Computed properties of Ag4Mg2InGa (P4/mmm)

This crystal was derived from Ag2ZnIn (I4/mmm) by replacing 50% of the In by Ga in an ordered pattern, then replacing Zn by Mg.

r2SCAN: meta-GGA DFT (our DFT code), gave the structure
HSE06: hybrid DFT (our DFT code), relaxed for itself
PBEsol: plane-wave DFT (our DFT code), relaxed for itself

Computing times, on virtual CPUs of a shared AMD EPYC server
Method | k-points | One run
r2SCAN (our DFT code) | 9×9×7 | 97 s on 1 CPU
PBEsol (our DFT code) | 9×9×7 | 49 s on 1 CPU
r2SCAN+SOC (our DFT code) | 9×9×7 | 73 s on 4 CPUs
HSE06 (our DFT code) | 7×7×6 | 45 s on 8 CPUs
One run is the wall time to compute the 8-atom cell from scratch, at fixed geometry with those k-points, plus any analysis of its bands, orbitals and charges, which differs between methods.

The cell's proportions changed by 37% as it relaxed. HSE06 tends to make a metal's bands too wide and its moments too large, so a GGA is often nearer to measurement. The density of states is a broadened average over interpolated bands, and can be 20% or more from the value at the Fermi level itself.

Formation energy (eV/atom): r2SCAN gives −0.136, HSE06 gives −0.172, PBEsol gives −0.180
Volume per atom (Å³): r2SCAN gives 17.85, HSE06 gives 18.17, PBEsol gives 17.49
Bulk modulus (GPa): HSE06 gives 75, PBEsol gives 85
Density of states at E_F (states/eV per atom): r2SCAN gives 0.20, HSE06 gives 0.19, PBEsol gives 0.20
Shear modulus (GPa): PBEsol gives 27
Debye temperature from elasticity (K): PBEsol gives 239

It has no band gap in r2SCAN. It has none in HSE06 either. Local-orbital vdW-DF-cx in the program SIESTA has no result, as it relaxes the parent to another structure.

At 0 K, r2SCAN finds no imaginary vibration at the zone centre, though the machine-learned potential PET-OMat-S finds a vibration that is very soft or unstable.

The crystal is tetragonal (P4/mmm). Its primitive cell in POSCAR format:
Ag4Mg2InGa
1.0
0 3.2426 -3.2425
0 -3.2426 -3.2425
-6.7925 0 0
Mg Ag Ga In
2 4 1 1
Direct
0 0 0
0.5 0.5 0.5
0 0.5 0.7646
0.5 0 0.2354
0 0.5 0.2354
0.5 0 0.7646
0.5 0.5 0
0 0 0.5